Relaxed structures: TiNbMo14

In TiNbMo14, every Ti atom was replaced by Cu or Ta. Each began in the structure of TiNbMo14, and the atoms and the lattice relaxed within its symmetry.

CuNbMo14 (Cmmm), relaxed in PBEsol (VASP):
{"group": "Cmmm", "cell": {"a": 6.261, "b": 8.847, "c": 8.831}, "sites": [["Cu", "2a", 0, 0, 0], ["Mo", "2c", 0, 0.5, 0.5], ["Mo", "2d", 0, 0, 0.5], ["Mo", "4e", 0.25, 0.25, 0], ["Mo", "4f", 0.25, 0.25, 0.5], ["Mo", "8n", 0, 0.2452, 0.2469], ["Mo", "8o", 0.2498, 0, 0.2531], ["Nb", "2b", 0, 0.5, 0]]}

TaNbMo14 (Cmmm), relaxed in PBEsol (VASP):
{"group": "Cmmm", "cell": {"a": 6.303, "b": 8.907, "c": 8.896}, "sites": [["Mo", "2c", 0, 0.5, 0.5], ["Mo", "2d", 0, 0, 0.5], ["Mo", "4e", 0.25, 0.25, 0], ["Mo", "4f", 0.25, 0.25, 0.5], ["Mo", "8n", 0, 0.2495, 0.2519], ["Mo", "8o", 0.2498, 0.5, 0.2547], ["Nb", "2b", 0, 0.5, 0], ["Ta", "2a", 0, 0, 0]]}
